Computed properties of Y2ZnSb (Amm2)

The starting structure is a calculated one from the Alexandria database (agm003184490).

How was it computed?
Structure relaxed by r2SCAN in our DFT code. Relaxed separately: PBEsol (our DFT code).

Computing times, on virtual CPUs of a shared AMD EPYC server
Method | k-points | One run
r2SCAN (our DFT code) | 9×9×9 | 85 s on 1 CPU
PBEsol (our DFT code) | 9×9×9 | 51 s on 1 CPU
rSCAN (VASP) | 9×9×9 | not given
r2SCAN-L (VASP) | 9×9×9 | not given
HSE06 (our DFT code) | 7×7×7 | 82 s on 4 CPUs
HISS+SOC (our DFT code) | 7×7×7 | 4.4 min on 12 CPUs
One run is the wall time to compute the 4-atom cell from scratch, at fixed geometry with those k-points, plus any analysis of its bands, orbitals and charges, which differs between methods.

The plasma energy is the unscreened one, from the bands' slopes on the Fermi surface, which was sampled on a fine grid of its own, and not on the k-mesh. It is not the plasmon's energy, which is shifted by transitions between bands. Among metals that have been measured, Drude fits to optical data mostly come within 10% of such values for simple and noble metals. They are up to about 40% lower for transition metals and their compounds, and lower still for strongly correlated ones. The mean over directions is a root mean square. The resistivity is only the part that phonons cause in a perfect, ordered crystal, by the Boltzmann equation with harmonic phonons and no thermal expansion. In tests, half of 74 compounds measured 1.1 to 2 times r2SCAN's value, or 1.2 to 2.1 times PBEsol's, in part from their defects. A quarter measured more, carbides often several times as much, and a few about a third less than was computed. The mean over directions is the inverse of the mean conductivity, and is near a polycrystal's value.

Where are the atoms?
data_Y2ZnSb
_symmetry_space_group_name_H-M 'Amm2'
_symmetry_Int_Tables_number 38
_cell_length_a 4.168
_cell_length_b 4.354
_cell_length_c 11.194
_cell_angle_alpha 90
_cell_angle_beta 90
_cell_angle_gamma 90
loop_
_atom_site_label
_atom_site_fract_x
_atom_site_fract_y
_atom_site_fract_z
Zn1 0 0 0.2638
Y1 0 0 0.0004
Y2 0.5 0 0.7155
Sb1 0.5 0 0.4326

What is known of its stability?
At 0 K, r2SCAN finds no imaginary vibration in a supercell of 108 atoms.

What does the calculation predict?
Property | r2SCAN | PBEsol
Formation energy (eV/atom) | −0.860 | −0.773
Volume per atom (Å³) | 25.40 | 24.50
Resistivity from phonons at 300 K (mean over directions), in μΩ cm | 42.5 | 43.0
Drude plasma energy (mean over directions), in eV | 3.08 | 2.97

It has no band gap in r2SCAN, and the states at the Fermi level are mainly Y d. It has none in HSE06 or HISS+SOC either.